FeRu3Al4 (P4/mmm)

This crystal was modelled from FeCo3Al4 (P4/mmm) by replacing Co by Ni, then replacing Ni by Ru.

Method
Our DFT code relaxed the cell in r2SCAN, with our DFT code's soft PAW datasets, plane waves to 500 eV, Gaussian smearing of 0.1 eV. A copy was also relaxed with the hybrid HSE06 (our DFT code), PBEsol (our DFT code) and the machine-learned potential SevenNet-0.

Computing times, on virtual CPUs of a shared AMD EPYC server
Method | k-points | One run
r2SCAN (our DFT code) | 12×12×3 | 65 s on 1 CPU
PBEsol (our DFT code) | 12×12×3 | 46 s on 1 CPU
SCAN (VASP) | 12×12×3 | not given
HSE06 (our DFT code) | 10×10×3 | 38 s on 8 CPUs
SevenNet-0 | n/a | under 1 s on 1 CPU
PBEsol+DMFT (w2dynamics) | 14×14×4 | not given
One run is the wall time to compute the 8-atom cell from scratch, at fixed geometry with those k-points, plus any analysis of its bands, orbitals and charges, which differs between methods. DMFT's k-points and times are for primitive cells, which can have fewer atoms, and one run covers its bands and all the iterations of its loop.

r2SCAN tends to overstate a metal's moments. HSE06 tends to make a metal's bands too wide and its moments too large, so a GGA is often nearer to measurement. The density of states is a broadened average over interpolated bands, and can be 20% or more from the value at the Fermi level itself. The spins were started parallel, and another order may lie lower.

Structure
The crystal is tetragonal (P4/mmm). Its primitive cell in POSCAR format:
FeRu3Al4
1.0
0 0 3.0354
-3.0354 0 0
0 -11.4433 0
Al Fe Ru
4 1 3
Direct
0.5 0.5 0.1237
0.5 0.5 0.8763
0.5 0.5 0.3726
0.5 0.5 0.6274
0 0 0
0 0 0.5
0 0 0.2375
0 0 0.7625

Stability
At 0 K, r2SCAN finds no imaginary vibration at the zone centre.

Properties
Property | r2SCAN | HSE06 | PBEsol | SevenNet-0
Formation energy (eV/atom) | −0.606 | −0.717 | −0.558 | −0.636
Spin moment per atom (μB) | 0.31 | 0.33 | 0.11 | n/a
Volume per atom (Å³) | 13.18 | 13.21 | 12.81 | 13.32
Bulk modulus (GPa) | n/a | 112 | 201 | 158
Density of states at E_F (states/eV per atom) | 0.53 | 0.31 | 0.83 | n/a
Shear modulus (GPa) | n/a | 92 | 111 | 67
Debye temperature from elasticity (K) | n/a | 491 | 543 | 427
Highest phonon at Γ (cm⁻¹) | 376 | 392 | 333 | 363

It has no band gap in r2SCAN, and the states at the Fermi level are mainly Ru d. It has none in HSE06 either. Local-orbital PBEsol in the program CP2K has no result, as it didn't converge within the allowed steps. Dynamical mean-field theory (PBEsol+DMFT in w2dynamics; U = 6.6 eV and J = 0.82 eV on Fe d; U = 4.7 eV and J = 0.62 eV on Ru d) describes the paramagnet at 600 K. Such results depend on U and J. The paramagnet is a metal whose quasiparticles are damped, so its mass enhancement is rough. It has a mass enhancement of 2.6 and unscreened d moments of up to 1.6 μB.